Ta3W2Pt5 (P4/mmm)

This crystal was modelled from Ta3W2Ru5 (P4/mmm; itself made from TaRu by substitution) by replacing Ru by Pt.

We optimised the atoms and lattice with plane-wave PBEsol in GPAW, keeping the symmetry. For comparison we relaxed it with the machine-learned potential MACE-MPA-0.

Computing times, on virtual CPUs of a shared server
Method | k-points | One run
PBEsol (GPAW) | 11×11×2 | 94 s on 8 CPUs
revTPSS (VASP) | 11×11×2 | not given
MACE-MPA-0 | n/a | under 1 s on 1 CPU
One run is the wall time to compute the 10-atom cell from scratch, at fixed geometry with those k-points, plus any analysis of its bands, orbitals and charges, which differs between methods.

The density of states is a broadened average over interpolated bands, and can be 20% or more from the value at the Fermi level itself.

{"space_group": "P4/mmm (No. 123)", "abc_angstrom": [2.763, 2.763, 20.42], "angles": [90, 90, 90], "sites": [["Pt", "1a", 0, 0, 0], ["Pt", "2g", 0, 0, 0.2023], ["Pt", "2g", 0, 0, 0.3985], ["Ta", "2h", 0.5, 0.5, 0.1003], ["Ta", "1d", 0.5, 0.5, 0.5], ["W", "2h", 0.5, 0.5, 0.3003]]}

At 0 K, MACE-MPA-0 finds no imaginary vibration in a supercell of 40 atoms.

Method | Formation energy (eV/atom) | Volume per atom (Å³) | Bulk modulus (GPa) | Density of states at E_F (states/eV per atom)
PBEsol | −0.449 | 15.59 | n/a | 0.71
MACE-MPA-0 | −0.467 | 16.04 | 292 | n/a

It has no band gap in PBEsol, and the states at the Fermi level are mainly Pt d, Ta d and W d.